Crystal record: La2ScFeO6 (Pm)

La2ScFeO6 was derived from LaYO3 (P21/m; itself made from La2O3 by substitution) by replacing Y by Lu, then replacing 50% of the Lu by Sc in an ordered pattern, then replacing Lu by Fe.

How was it computed?
We optimised the atoms and lattice with plane-wave PBEsol in VASP, keeping the symmetry. We then ran the hybrid HSEsol (VASP) on the result. For comparison we relaxed it with the machine-learned potential PET-OMat-S.

Computing times, on virtual CPUs of a shared server
Method | k-points | One run
PBEsol (VASP) | 5×8×5 | 4.3 min on 8 CPUs
HSEsol (VASP) | 3×5×3 | 34 min on 16 CPUs
PET-OMat-S | n/a | under 1 s on 1 CPU
One run is the wall time to compute the 10-atom cell from scratch, at fixed geometry with those k-points, plus any analysis of its bands, orbitals and charges, which differs between methods.

PBEsol often misses the gap of magnetic compounds like this one. The spins were started parallel, and another order may lie lower.

Where are the atoms?
The crystal is monoclinic (Pm). Its primitive cell in POSCAR format:
La2ScFeO6
1.0
0 -0.7963 6.5999
3.9984 0 0
0 5.7806 -1.0137
O Sc Fe La
6 1 1 2
Direct
0.6483 0.25 0.6755
0.3519 0.75 0.3413
0.1127 0.75 0.6776
0.6517 0.75 0.0282
0.3642 0.25 0.952
0.8701 0.25 0.3113
0.3333 0.75 0.9995
0.6759 0.25 0.0055
0.2408 0.25 0.5085
0.7511 0.75 0.5008

La has 7 O at 2.33 to 2.66 Å; Sc has 5 O at 1.97 to 2.07 Å; Fe has 5 O at 1.88 to 2.01 Å.

What is known of its stability?
At 0 K, PET-OMat-S finds no imaginary vibration in a supercell of 80 atoms.

What does the calculation predict?
Property | Method and value
Formation energy (eV/atom) | PBEsol gives −2.968
Spin moment per atom (μB) | PBEsol gives 0.42, HSEsol gives 0.50
Volume per atom (Å³) | PBEsol gives 14.93, PET-OMat-S gives 15.82
Bulk modulus (GPa) | PET-OMat-S gives 88

It has no band gap in PBEsol.